Relaxed structures: CoAl

Biaxial strain was applied to CoAl in the (111) plane. Positive strain is tensile. The atoms and the rest of the lattice relaxed, so that the only stress is the imposed one.

CoAl (P213), +1.2% biaxial strain in the (111) plane, relaxed in PBEsol (VASP):
{"group": "R3", "cell": {"a": 6.504, "c": 7.795}, "sites": [["Al", "3a", 0, 0, 0.1579], ["Al", "9b", 0.0406, 0.2711, 0.6143], ["Co", "3a", 0, 0, 0.856], ["Co", "9b", 0.0923, 0.6913, 0.0477]]}

CoAl (P213), +2.4% biaxial strain in the (111) plane, relaxed in PBEsol (VASP):
{"group": "R3", "cell": {"a": 6.581, "c": 7.721}, "sites": [["Al", "3a", 0, 0, 0.1599], ["Al", "9b", 0.0396, 0.2713, 0.6139], ["Co", "3a", 0, 0, 0.8557], ["Co", "9b", 0.0884, 0.691, 0.0475]]}

CoAl (P213), +3.6% biaxial strain in the (111) plane, relaxed in PBEsol (VASP):
{"group": "R3", "cell": {"a": 6.658, "c": 7.649}, "sites": [["Al", "3a", 0, 0, 0.1621], ["Al", "9b", 0.0386, 0.2714, 0.6134], ["Co", "3a", 0, 0, 0.8554], ["Co", "9b", 0.0844, 0.6908, 0.0474]]}

CoAl (P213), +3.6% biaxial strain in the (111) plane, other dimensions held, relaxed in PBEsol (VASP):
{"group": "R3", "cell": {"a": 6.658, "c": 7.871}, "sites": [["Al", "3a", 0, 0, 0.1598], ["Al", "9b", 0.0401, 0.2713, 0.6137], ["Co", "3a", 0, 0, 0.8568], ["Co", "9b", 0.0883, 0.6899, 0.0474]]}
